Li2Ni2SnO6 (Cmce)

The starting structure is Materials Project mp-774781.

Method
VASP relaxed the atoms and the lattice in PBE+U, with PBE PAW potentials (Li_sv, O, Ni_pv, Sn_d), a 520 eV cutoff, Gaussian smearing of 0.05 eV, U = 6.2 eV on Ni d and 5×5×2 k-points along the computed cell's own vectors. r2SCAN was run once at that geometry, with no U, from the same starting spins. The spins are collinear and spin–orbit coupling is left out, so no moment has an orbital part. An atom's moment is the part within a sphere round it, so the atoms' moments needn't add up to the cell's. In a test, such moments on V to Ni lay typically 0.2 to 0.4 μB from measured ordered moments. In a test, a search of spin orders like the one below ended with antiparallel spins for three in four known antiferromagnets, and with parallel ones for seven in eight ferromagnets.

Computing times, on virtual CPUs of a shared server
Method | k-points | Work | Runs | Total CPU time
PBE+U (VASP) | 5×5×2 | 1 cell of 22 atoms, relaxed | 8 | 2.7 h
r2SCAN (VASP) | 5×5×2 | 1 cell of 22 atoms, fixed geometry | 1 | 59 min
A total includes any relaxation, mostly from another method's geometry, and further runs for band edges, spin states, other properties or references, whose cells and meshes can differ.

The PBE+U formation energy is against the pure elements, each relaxed by the same method but with no U on Ni. It includes the fitted corrections of Wang et al. (2021) that the Materials Project uses: −0.687 eV for each O and −2.541 eV for each Ni. In a test on known compounds, such values lay typically 0.05 eV per atom from measured enthalpies, and over 0.18 in one case of ten. It doesn't show whether the crystal is stable against other compounds.

Results
Net spin moment of the 22-atom cell: PBE+U gives 4.00 μB, r2SCAN gives 4.00 μB
Formation energy: PBE+U gives −1.645 eV/atom
Volume: PBE+U gives 10.75 Å³ per atom

In PBE+U the state given has parallel spins, and a gap at the computed k-points. Its spins started with sizes of 3 μB on Ni. The crystal was first relaxed from a start with parallel spins, and two other patterns of signs were then tried at that geometry. The first state is the one given. The nearest other had antiparallel spins that cancel, and lay within 1 meV per atom of Ni of it, above or below. So small a difference leaves the true order open. The relaxation kept the symmetry of the atoms and their starting spins. Any distortions of under 0.02 Å were then averaged out.

Structure
The crystal is orthorhombic (Cmce). Its 22-atom cell in fractional coordinates:
a, b, c = 5.152, 5.152, 10.081 Å; α, β, γ = 90°, 90°, 62.16°
Li 0.8653 0.6347 0.75
Li 0.6347 0.8653 0.25
Li 0.3653 0.1347 0.75
Li 0.1347 0.3653 0.25
O 0.8241 0.538 0.11
O 0.1759 0.462 0.89
O 0.962 0.6759 0.39
O 0.6759 0.962 0.61
O 0.3532 0.6468 0.5979
O 0.1468 0.8532 0.0979
O 0.8532 0.1468 0.9021
O 0.538 0.8241 0.89
O 0.6468 0.3532 0.4021
O 0.3241 0.038 0.39
O 0.038 0.3241 0.61
O 0.462 0.1759 0.11
Ni 0.6636 0.6636 0.5
Ni 0.8364 0.8364 0
Ni 0.1636 0.1636 0
Ni 0.3364 0.3364 0.5
Sn 0.5 0.5 0
Sn 0 0 0.5

Spin moments in μB, in the same order of atoms:
PBE+U: 0.00 0.00 0.00 0.00 0.00 0.00 0.00 0.00 −0.15 −0.15 −0.15 0.00 −0.15 0.00 0.00 0.00 1.18 1.18 1.18 1.18 0.00 0.00
r2SCAN: 0.00 0.00 0.00 0.00 0.08 0.08 0.08 0.08 −0.06 −0.06 −0.06 0.08 −0.06 0.08 0.08 0.08 0.89 0.89 0.89 0.89 0.00 0.00